Crystal record: Sr3Pd4Bi2Sb2 (P-3m1)

The starting structure is a calculated one from the Alexandria database (agm004488906).

Our DFT code relaxed the cell in r2SCAN, with our DFT code's soft PAW datasets, plane waves to 500 eV, Gaussian smearing of 0.1 eV. A copy was also relaxed with PBEsol (our DFT code), the machine-learned potential SevenNet-l3i5 and the hybrid HSE06 (our DFT code).

Computing times, on virtual CPUs of a shared AMD EPYC server
Method | k-points | One run
r2SCAN (our DFT code) | 8×8×2 | 66 s on 1 CPU
r2SCAN (VASP) | 8×8×2 | not given
PBEsol (our DFT code) | 8×8×2 | 32 s on 1 CPU
MS1 (VASP) | 8×8×2 | not given
r2SCAN+D3(BJ)-ATM (our DFT code) | 8×8×2 | 34 s on 1 CPU
HSE06 (our DFT code) | 8×8×2 | 38 s on 8 CPUs
HISS (our DFT code) | 8×8×2 | 39 s on 8 CPUs
SevenNet-l3i5 | n/a | under 1 s on 1 CPU
One run is the wall time to compute the 11-atom cell from scratch, at fixed geometry with those k-points, plus any analysis of its bands, orbitals and charges, which differs between methods.

HSE06 tends to make a metal's bands too wide and its moments too large, so a GGA is often nearer to measurement. The density of states is a broadened average over interpolated bands, and can be 20% or more from the value at the Fermi level itself.

The crystal is trigonal (P-3m1). Its primitive cell in JSON:
{"lattice_angstrom": [[4.7933, 0.0, 0.0], [-2.3967, 4.1512, 0.0], [0.0, 0.0, 14.2183]], "species": ["Sr", "Sr", "Sr", "Pd", "Pd", "Pd", "Pd", "Sb", "Sb", "Bi", "Bi"], "fractional": [[0.0, 0.0, 0.0], [0.0, 0.0, 0.2758], [0.0, 0.0, 0.7242], [0.3333, 0.6667, 0.1406], [0.6667, 0.3333, 0.8594], [0.3333, 0.6667, 0.62], [0.6667, 0.3333, 0.38], [0.3333, 0.6667, 0.8433], [0.6667, 0.3333, 0.1567], [0.3333, 0.6667, 0.426], [0.6667, 0.3333, 0.574]]}

At 0 K, PBEsol finds no imaginary vibration at the zone centre.

Method | Formation energy (eV/atom) | Bulk modulus (GPa) | Density of states within 0.4 eV of E_F (states/eV per atom) | Shear modulus (GPa)
r2SCAN | −0.770 | n/a | 0.32 | n/a
PBEsol | −0.702 | 64 | 0.35 | 27
SevenNet-l3i5 | −0.712 | 55 | n/a | 17
HSE06 | −0.851 | n/a | 0.26 | n/a